Relaxed structures: SnSSe

A uniaxial stress strained SnSSe along [11-20]. Positive strain is tensile. The atoms and the rest of the lattice relaxed, so that the only stress is the imposed one.

SnSSe (P3m1), relaxed in PBE+D3 (VASP):
{"group": "P3m1", "cell": {"a": 3.77, "c": 6.087}, "sites": [["S", "1a", 0, 0, 0.7516], ["Se", "1c", "2/3", "1/3", 0.2565], ["Sn", "1b", "1/3", "2/3", 0.9919]]}

SnSSe (P3m1), relaxed in PBEsol+D3 (SIESTA):
{"group": "P3m1", "cell": {"a": 3.757, "c": 5.761}, "sites": [["S", "1a", 0, 0, 0.7368], ["Se", "1c", "2/3", "1/3", 0.2718], ["Sn", "1b", "1/3", "2/3", 0.9914]]}

SnSSe (P3m1), +1.2% uniaxial strain along [11-20], relaxed in PBE+D3(BJ) (our DFT code):
{"group": "Cm", "cell": {"a": 6.485, "b": 3.801, "c": 5.88, "beta": 90.1}, "sites": [["S", "2a", 0.1668, 0.5, 0.2561], ["Se", "2a", 0.3334, 0, 0.7357], ["Sn", "2a", 0.4998, 0.5, 0.0082]]}

SnSSe (P3m1), +1.2% uniaxial strain along [11-20], relaxed in PBE+D3 (VASP):
{"group": "Cm", "cell": {"a": 6.512, "b": 3.815, "c": 6.061, "beta": 90.06}, "sites": [["S", "2a", 0.1668, 0.5, 0.2485], ["Se", "2a", 0.3334, 0, 0.7433], ["Sn", "2a", 0.4997, 0.5, 0.0081]]}

SnSSe (P3m1), +1.2% uniaxial strain along [11-20], relaxed in PBEsol+D3 (SIESTA):
{"group": "Cm", "cell": {"a": 6.492, "b": 3.801, "c": 5.721, "beta": 90.22}, "sites": [["S", "2a", 0.167, 0.5, 0.2639], ["Se", "2a", 0.3332, 0, 0.7275], ["Sn", "2a", 0.4998, 0.5, 0.0086]]}

SnSSe (P3m1), +2.4% uniaxial strain along [11-20], relaxed in PBE+D3(BJ) (our DFT code):
{"group": "Cm", "cell": {"a": 6.467, "b": 3.846, "c": 5.85, "beta": 90.15}, "sites": [["S", "2a", 0.1668, 0.5, 0.2564], ["Se", "2a", 0.3336, 0, 0.7354], ["Sn", "2a", 0.4995, 0.5, 0.0082]]}

SnSSe (P3m1), +2.4% uniaxial strain along [11-20], relaxed in PBE+D3 (VASP):
{"group": "Cm", "cell": {"a": 6.493, "b": 3.861, "c": 6.033, "beta": 90.08}, "sites": [["S", "2a", 0.167, 0.5, 0.2487], ["Se", "2a", 0.3336, 0, 0.7431], ["Sn", "2a", 0.4995, 0.5, 0.0081]]}

SnSSe (P3m1), +2.4% uniaxial strain along [11-20], relaxed in PBEsol+D3 (SIESTA):
{"group": "Cm", "cell": {"a": 6.477, "b": 3.846, "c": 5.683, "beta": 90.34}, "sites": [["S", "2a", 0.1669, 0.5, 0.2646], ["Se", "2a", 0.3335, 0, 0.7268], ["Sn", "2a", 0.4996, 0.5, 0.0087]]}

SnSSe (P3m1), +3.6% uniaxial strain along [11-20], relaxed in PBE+D3(BJ) (our DFT code):
{"group": "Cm", "cell": {"a": 6.45, "b": 3.891, "c": 5.817, "beta": 90.13}, "sites": [["S", "2a", 0.1667, 0.5, 0.2569], ["Se", "2a", 0.334, 0, 0.7349], ["Sn", "2a", 0.4993, 0.5, 0.0082]]}

SnSSe (P3m1), +3.6% uniaxial strain along [11-20], relaxed in PBE+D3 (VASP):
{"group": "Cm", "cell": {"a": 6.475, "b": 3.906, "c": 6.004, "beta": 90.05}, "sites": [["S", "2a", 0.1669, 0.5, 0.249], ["Se", "2a", 0.3339, 0, 0.7428], ["Sn", "2a", 0.4992, 0.5, 0.0081]]}

SnSSe (P3m1), +3.6% uniaxial strain along [11-20], relaxed in r2SCAN+D3(BJ) (our DFT code):
{"group": "Cm", "cell": {"a": 6.425, "b": 3.877, "c": 6.018, "beta": 90.08}, "sites": [["S", "2a", 0.1671, 0.5, 0.2455], ["Se", "2a", 0.3337, 0, 0.7467], ["Sn", "2a", 0.4993, 0.5, 0.0079]]}

SnSSe (P3m1), +3.6% uniaxial strain along [11-20], relaxed in PBEsol+D3 (SIESTA):
{"group": "Cm", "cell": {"a": 6.462, "b": 3.892, "c": 5.644, "beta": 90.48}, "sites": [["S", "2a", 0.167, 0.5, 0.2653], ["Se", "2a", 0.3336, 0, 0.726], ["Sn", "2a", 0.4994, 0.5, 0.0087]]}

SnSSe (P3m1), +3.6% uniaxial strain along [11-20], other dimensions held, relaxed in PBE+D3(BJ) (our DFT code):
{"group": "Cm", "cell": {"a": 6.506, "b": 3.891, "c": 5.911, "beta": 90.0}, "sites": [["S", "2a", 0.1666, 0.5, 0.7476], ["Se", "2a", 0.334, 0, 0.2605], ["Sn", "2a", 0.4994, 0.5, 0.9919]]}

SnSSe (P3m1), +3.6% uniaxial strain along [11-20], other dimensions held, relaxed in PBE+D3 (VASP):
{"group": "Cm", "cell": {"a": 6.53, "b": 3.906, "c": 6.087, "beta": 90.0}, "sites": [["S", "2a", 0.167, 0.5, 0.7548], ["Se", "2a", 0.3337, 0, 0.2533], ["Sn", "2a", 0.4993, 0.5, 0.992]]}

SnSSe (P3m1), +3.6% uniaxial strain along [11-20], other dimensions held, relaxed in PBEsol+D3 (SIESTA):
{"group": "Cm", "cell": {"a": 6.506, "b": 3.892, "c": 5.762, "beta": 90.0}, "sites": [["S", "2a", 0.166, 0.5, 0.7401], ["Se", "2a", 0.3346, 0, 0.2684], ["Sn", "2a", 0.4994, 0.5, 0.9915]]}
